Relaxed structures: SiO2

The outermost plane of O on both faces of a (110) film of SiO2 was replaced by S or Se. The film has 18 atoms in its cell. They relaxed, at the in-plane lattice that an earlier step gave it.

A (110) film of SiO2, about 11 Å thick, relaxed in PBEsol (Quantum ESPRESSO):
18
Lattice="5.0849 -0.0091 0 -0.202 5.0809 0 0 0 22.9617" pbc="T T F"
O 4.713 0.837 6.535
Si -0.072 2.099 7.342
O 1.359 2.797 7.618
O 3.949 2.901 8.259
Si 2.445 2.633 8.814
O 2.274 1.134 9.405
O 2.163 3.67 10.025
Si 2.573 0.087 10.599
O 4.092 0.311 11.124
O 1.55 0.315 11.838
Si 0.031 0.092 12.362
O 4.706 3.665 12.937
O 4.817 1.13 13.557
Si -0.098 2.638 14.148
O 1.406 2.905 14.703
O 3.901 2.792 15.344
Si 2.47 2.095 15.62
O 2.171 0.842 16.426

A (110) film of SiO2, about 11 Å thick, with S for the outermost O, relaxed in PBEsol (Quantum ESPRESSO):
18
Lattice="5.0849 -0.0091 0 -0.202 5.0809 0 0 0 22.8919" pbc="T T F"
S 4.582 0.881 5.831
Si -0.075 2.209 7.184
O 1.376 2.801 7.597
O 3.974 2.874 8.245
Si 2.461 2.607 8.788
O 2.297 1.099 9.357
O 2.187 3.638 10.008
Si 2.59 0.063 10.565
O 4.105 0.298 11.094
O 1.562 0.302 11.797
Si 0.047 0.068 12.327
O 4.73 3.633 12.884
O 4.839 1.094 13.535
Si -0.081 2.612 14.104
O 1.431 2.879 14.647
O 3.918 2.796 15.295
Si 2.468 2.204 15.708
S 2.04 0.885 17.061

A (110) film of SiO2, about 11 Å thick, with Se for the outermost O, relaxed in PBEsol (Quantum ESPRESSO):
18
Lattice="5.0849 -0.0091 0 -0.202 5.0809 0 0 0 22.8919" pbc="T T F"
Se 4.551 0.846 5.688
Si -0.071 2.235 7.164
O 1.384 2.807 7.595
O 3.98 2.872 8.249
Si 2.466 2.607 8.79
O 2.299 1.099 9.355
O 2.191 3.638 10.009
Si 2.592 0.065 10.565
O 4.106 0.3 11.096
O 1.563 0.304 11.796
Si 0.049 0.069 12.327
O 4.734 3.634 12.883
O 4.841 1.094 13.537
Si -0.077 2.612 14.102
O 1.438 2.876 14.643
O 3.926 2.803 15.296
Si 2.471 2.231 15.728
Se 2.009 0.851 17.204
